P2Te5 (Fdd2)

P2Te5 was built from As2S5 (Fdd2) by replacing S by Te, then replacing As by P.

How was it computed?
We optimised the atoms and lattice with plane-wave PBEsol in our DFT code, keeping the symmetry. We then ran the hybrid HSE06 (VASP) on the result.

Computing times, on virtual CPUs of a shared AMD EPYC server
Method | k-points | One run
PBEsol (our DFT code) | 4×4×4 | 3.1 min on 1 CPU
r2SCAN (our DFT code) | 4×4×4 | 1.8 min on 2 CPUs
PBE0-1/3 (VASP) | 2×2×2 | not given
HSE06 (VASP) | 2×2×2 | not given
One run is the wall time to compute the 14-atom cell from scratch, at fixed geometry with those k-points, plus any analysis of its bands, orbitals and charges, which differs between methods.

Spin-orbit coupling is left out of the properties listed below, though the crystal holds Te. The formation energy's elemental references include orthorhombic P.

Where are the atoms?
The crystal is orthorhombic (Fdd2). Its primitive cell in extended XYZ format, in Å:
14
Lattice="5.8613 0 3.4513 5.8613 0 -3.4513 0 12.4758 3.4513" pbc="T T T"
Te 5.861 0 1.662
Te 8.792 6.238 3.387
Te 6.23 3.799 2.478
Te 11.354 8.677 2.478
Te 8.424 10.037 4.203
Te 3.299 2.439 0.752
Te 4.82 11.259 1.796
Te 6.903 1.217 -1.655
Te 3.972 5.021 3.522
Te 7.751 7.455 0.07
P 5.195 1.701 3.412
P 6.528 10.775 -0.039
P 3.598 7.938 1.687
P 2.264 4.537 1.687

What does the calculation predict?
Method | Band gap (eV) | Formation energy (eV/atom) | Volume per atom (Å³) | Harmonic-mean electron mass (m_e)
PBEsol | 0.31 | 0.214 | 36.05 | 0.341
HSE06 | 1.00 | n/a | n/a | n/a

In PBEsol the gap is indirect; the valence edge is mainly Te p; the conduction edge is mainly Te p. PBE0-1/3 typically makes a semiconductor's gap 1.1 eV too wide. The hybrid PBE0-1/3 in the program VASP disagrees on the band gap, giving 2.12 eV. The machine-learned potential PET-OMat-S disagrees on the volume per atom, giving 46.27 Å³. Local-orbital PBEsol+D3(BJ) in the program SIESTA has no result, as its relaxation didn't settle in 14 steps. The hybrid HSE06 in our DFT code has no result, as it relaxes the crystal to another structure.

What is known of its stability?
At 0 K, PBEsol finds a vibration that is very soft or unstable. In PBEsol it is unstable against its elements.